Trigonal NbMoS4 from first principles

NbMoS4 was derived from NbS2 (R-3m) by making a 1 + 1 superlattice of Nb and Mo (0001) planes.

The geometry is from r2SCAN+D3(BJ) (VASP, 450 eV cutoff) under symmetry constraints. Single-point runs followed with RPA@r2SCAN (VASP).

Computing times, on virtual CPUs of a shared Intel Xeon server
Method | k-points | One run
r2SCAN+D3(BJ) (VASP) | 13×13×13 | 3.1 min on 4 CPUs
r2SCAN-L (VASP) | 13×13×13 | 2.8 min on 2 CPUs
r2SCAN (VASP) | 13×13×13 | 7 min on 2 CPUs
RPA@r2SCAN (VASP) | n/a | 85 min on 16 CPUs
One run is the wall time to compute the 6-atom cell from scratch, at fixed geometry with those k-points, plus any analysis of its bands, orbitals and charges, which differs between methods. The RPA's time for a cell covers about twenty starts of its program, on the primitive cell and several k-meshes, which count as one run.

A machine-learned potential finds that this structure, once disturbed, distorts and gains at least 41 meV per atom. The formation energy's elemental references include the S8 molecule. The RPA's numerical error is about 5 meV per atom in a crystal with a clear gap and 15 in one without, or at times three times that, so it doesn't resolve smaller differences. The density of states is a broadened average over interpolated bands, and can be 20% or more from the value at the Fermi level itself.

Method | Formation energy (eV/atom) | Volume per atom (Å³) | Density of states within 0.4 eV of E_F (states/eV per atom)
r2SCAN+D3(BJ) | −0.982 | 18.83 | 0.46
RPA@r2SCAN | −0.948 | n/a | n/a

It has no band gap in r2SCAN+D3(BJ), and the states at the Fermi level are mainly Nb d, Mo d and S p. The tight-binding model GFN1-xTB disagrees on the density of states within 0.4 eV of E_F, giving 0.77 states/eV per atom.

The crystal is trigonal (R-3m). Its primitive cell in extended XYZ format, in Å:
6
Lattice="1.6442 -2.8479 0 -3.2885 0 0 -1.6442 0.9493 -12.0616" pbc="T T T"
S 0 -1.899 -7.592
S -1.644 -0.949 -1.512
S -1.644 -0.949 -10.549
S -3.288 0 -4.47
Mo 0 0 0
Nb -1.644 -0.949 -6.031